Relaxed structures: Ta3VW2N6

Biaxial strain was applied to Ta3VW2N6 in the (001) plane. Positive strain is tensile. Indices refer to the conventional cell of the ordered crystal (Pmm2). The atoms and the rest of the lattice relaxed, so that the only stress is the imposed one.

Ta3VW2N6 (Pmm2), relaxed in PBEsol (VASP):
{"group": "Pmm2", "cell": {"a": 2.886, "b": 8.461, "c": 4.974}, "sites": [["N", "1a", 0, 0, 0.3337], ["N", "1c", 0.5, 0, 0.8326], ["N", "2g", 0, 0.3345, 0.3323], ["N", "2h", 0.5, 0.3363, 0.8345], ["Ta", "1d", 0.5, 0.5, 0.5025], ["Ta", "2g", 0, 0.1707, 0.9993], ["V", "1b", 0, 0.5, 0.9978], ["W", "2h", 0.5, 0.1677, 0.5006]]}

Ta3VW2N6 (Pmm2), -1.5% biaxial strain in the (001) plane, relaxed in r2SCAN (VASP):
{"group": "Pmm2", "cell": {"a": 2.86, "b": 8.38, "c": 5.043}, "sites": [["N", "1a", 0, 0, 0.3324], ["N", "1c", 0.5, 0, 0.8333], ["N", "2g", 0, 0.3341, 0.3324], ["N", "2h", 0.5, 0.3364, 0.8339], ["Ta", "1d", 0.5, 0.5, 0.5031], ["Ta", "2g", 0, 0.1711, 0.9996], ["V", "1b", 0, 0.5, 0.9972], ["W", "2h", 0.5, 0.1674, 0.5012]]}

Ta3VW2N6 (Pmm2), -1.5% biaxial strain in the (001) plane, relaxed in PBEsol (VASP):
{"group": "Pmm2", "cell": {"a": 2.843, "b": 8.334, "c": 5.019}, "sites": [["N", "1a", 0, 0, 0.3329], ["N", "1c", 0.5, 0, 0.8321], ["N", "2g", 0, 0.3344, 0.3315], ["N", "2h", 0.5, 0.3373, 0.8345], ["Ta", "1d", 0.5, 0.5, 0.5029], ["Ta", "2g", 0, 0.1708, 0.9997], ["V", "1b", 0, 0.5, 0.9978], ["W", "2h", 0.5, 0.1676, 0.5014]]}

Ta3VW2N6 (Pmm2), +1.5% biaxial strain in the (001) plane, relaxed in r2SCAN (VASP):
{"group": "Pmm2", "cell": {"a": 2.947, "b": 8.635, "c": 4.957}, "sites": [["N", "1a", 0, 0, 0.3333], ["N", "1c", 0.5, 0, 0.8333], ["N", "2g", 0, 0.3344, 0.3336], ["N", "2h", 0.5, 0.3343, 0.8336], ["Ta", "1d", 0.5, 0.5, 0.5029], ["Ta", "2g", 0, 0.1708, 0.9992], ["V", "1b", 0, 0.5, 0.9979], ["W", "2h", 0.5, 0.1676, 0.5]]}

Ta3VW2N6 (Pmm2), +1.5% biaxial strain in the (001) plane, relaxed in PBEsol (VASP):
{"group": "Pmm2", "cell": {"a": 2.93, "b": 8.588, "c": 4.933}, "sites": [["N", "1a", 0, 0, 0.3342], ["N", "1c", 0.5, 0, 0.8329], ["N", "2g", 0, 0.3347, 0.333], ["N", "2h", 0.5, 0.3352, 0.8342], ["Ta", "1d", 0.5, 0.5, 0.5023], ["Ta", "2g", 0, 0.1706, 0.999], ["V", "1b", 0, 0.5, 0.998], ["W", "2h", 0.5, 0.1677, 0.5001]]}

Ta3VW2N6 (Pmm2), +3% biaxial strain in the (001) plane, relaxed in r2SCAN (VASP):
{"group": "Pmm2", "cell": {"a": 2.99, "b": 8.762, "c": 4.917}, "sites": [["N", "1a", 0, 0, 0.3334], ["N", "1c", 0.5, 0, 0.8332], ["N", "2g", 0, 0.3344, 0.3339], ["N", "2h", 0.5, 0.3328, 0.8332], ["Ta", "1d", 0.5, 0.5, 0.5031], ["Ta", "2g", 0, 0.1707, 0.9991], ["V", "1b", 0, 0.5, 0.9985], ["W", "2h", 0.5, 0.1675, 0.4997]]}

Ta3VW2N6 (Pmm2), +3% biaxial strain in the (001) plane, relaxed in PBEsol (VASP):
{"group": "Pmm2", "cell": {"a": 2.973, "b": 8.715, "c": 4.893}, "sites": [["N", "1a", 0, 0, 0.3346], ["N", "1c", 0.5, 0, 0.833], ["N", "2g", 0, 0.3349, 0.3334], ["N", "2h", 0.5, 0.334, 0.8338], ["Ta", "1d", 0.5, 0.5, 0.5024], ["Ta", "2g", 0, 0.1705, 0.9989], ["V", "1b", 0, 0.5, 0.9984], ["W", "2h", 0.5, 0.1677, 0.4997]]}

Ta3VW2N6 (Pmm2), +3% biaxial strain in the (001) plane, other dimensions held, relaxed in r2SCAN (VASP):
{"group": "Pmm2", "cell": {"a": 2.99, "b": 8.762, "c": 4.998}, "sites": [["N", "1a", 0, 0, 0.3329], ["N", "1c", 0.5, 0, 0.8329], ["N", "2g", 0, 0.3338, 0.3341], ["N", "2h", 0.5, 0.3325, 0.8323], ["Ta", "1d", 0.5, 0.5, 0.5038], ["Ta", "2g", 0, 0.1707, 0.9995], ["V", "1b", 0, 0.5, 0.9984], ["W", "2h", 0.5, 0.1674, 0.5002]]}

Ta3VW2N6 (Pmm2), +3% biaxial strain in the (001) plane, other dimensions held, relaxed in PBEsol (VASP):
{"group": "Pmm2", "cell": {"a": 2.973, "b": 8.715, "c": 4.974}, "sites": [["N", "1a", 0, 0, 0.334], ["N", "1c", 0.5, 0, 0.8326], ["N", "2g", 0, 0.3342, 0.3336], ["N", "2h", 0.5, 0.3337, 0.8329], ["Ta", "1d", 0.5, 0.5, 0.5032], ["Ta", "2g", 0, 0.1705, 0.9993], ["V", "1b", 0, 0.5, 0.9984], ["W", "2h", 0.5, 0.1676, 0.5003]]}
